Crystal record: Nb2AlB (P63/mmc)

Nb2AlB was derived from Nb2AlC (P63/mmc) by replacing C by B.

How was it computed?
We optimised the atoms and lattice with plane-wave PBEsol in our DFT code, keeping the symmetry. For comparison we relaxed it with the machine-learned potential PET-OMat-S and PBE (GPAW).

Computing times, on virtual CPUs of a shared Intel Xeon (Granite Rapids) server
Method | k-points | One run
PBEsol (our DFT code) | 14×14×3 | 28 s on 1 CPU
PBE (GPAW) | 14×14×3 | not given
r2SCAN (our DFT code) | 14×14×3 | 16 s on 1 CPU
PET-OMat-S | n/a | under 1 s on 1 CPU
One run is the wall time to compute the 8-atom cell from scratch, at fixed geometry with those k-points, plus any analysis of its bands, orbitals and charges, which differs between methods.

The density of states is a broadened average over interpolated bands, and can be 20% or more from the value at the Fermi level itself.

Where are the atoms?
The crystal is hexagonal, P63/mmc (No. 194), with a = 3.165 Å, c = 13.884 Å. Its sites are B 2a (0, 0, 0); Al 2d (2/3, 1/3, 1/4); Nb 4f (1/3, 2/3, 0.0910).

What does the calculation predict?
Property | PBEsol | PET-OMat-S | PBE
Formation energy (eV/atom) | −0.458 | −0.420 | −0.469
Volume per atom (Å³) | 15.06 | 15.47 | 15.39
Bulk modulus (GPa) | 165 | 148 | n/a
Density of states at E_F (states/eV per atom) | 0.27 | n/a | 0.28
Shear modulus (GPa) | 108 | 93 | n/a
Debye temperature from elasticity (K) | 560 | 521 | n/a
Highest phonon at Γ (cm⁻¹) | 665 | 647 | n/a

It has no band gap in PBEsol, and the states at the Fermi level are mainly Nb d.

What is known of its stability?
At 0 K, PBEsol finds no imaginary vibration in a supercell of 144 atoms.